Crystal record: In2Al4PSb5 (Cm)

The starting structure is that of AlSb (F-43m), with 1/6 of the Sb replaced by P and 1/3 of the Al replaced by In in one ordered arrangement.

Method
Structure relaxed by HSE06 in the program VASP. Relaxed separately: r2SCAN (VASP) and the machine-learned potential MACE-MPA-0.

Computing times, on virtual CPUs of a shared Intel Xeon server
Method | k-points | One run
HSE06 (VASP) | 4×2×4 | 10 min on 16 CPUs
r2SCAN (VASP) | 6×4×6 | 4 min on 4 CPUs
mBJ (VASP) | 6×4×6 | 13 min on 2 CPUs
mTASK (VASP) | 6×4×6 | 32 min on 2 CPUs
MACE-MPA-0 | n/a | under 1 s on 1 CPU
One run is the wall time to compute the 12-atom cell from scratch, at fixed geometry with those k-points, plus any analysis of its bands, orbitals and charges, which differs between methods. Semilocal runs correct the energies, forces and stresses of HSE06 (VASP) for a coarse k-mesh, and a single run's time leaves them out.

Spin-orbit coupling is left out of the properties listed below, though the crystal holds Sb. The formation energy's elemental references include orthorhombic P. The HSE06 k-mesh is coarse, which can put its gap about 0.05 eV off.

Structure
The crystal is monoclinic (Cm). Its primitive cell in POSCAR format:
In2Al4PSb5
1.0
0.8305 -4.295 0
-2.4867 -0.4808 -7.148
10.7156 4.2997 0.0048
Al P In Sb
4 1 2 5
Direct
0.0036 0.007 0.0073
0.6632 0.9947 0.3264
0.5012 0.4992 0.0023
0.1744 0.51 0.3487
0.2863 0.6179 0.5727
0.3296 0.9764 0.6591
0.8282 0.512 0.6564
0.461 0.1248 0.9221
0.786 0.1198 0.5719
0.1277 0.1334 0.2553
0.9615 0.6325 0.923
0.6274 0.6222 0.2547

Properties
Property | HSE06 | r2SCAN | MACE-MPA-0
Band gap (eV) | 1.03 | 0.71 | n/a
Formation energy (eV/atom) | −0.280 | −0.273 | −0.171
Volume per atom (Å³) | 29.54 | 29.70 | 30.11
Bulk modulus (GPa) | n/a | n/a | 50

In HSE06 the gap is direct; the valence edge is mainly Sb p. PBEsol in the program VASP disagrees on the band gap, giving 0.33 eV. mTASK in the program VASP disagrees on the band gap, giving 1.31 eV. The hybrid ωB97X in the program VASP has no result, as it failed a test of convergence.

Stability
At 0 K, MACE-MPA-0 finds no imaginary vibration in a supercell of 24 atoms.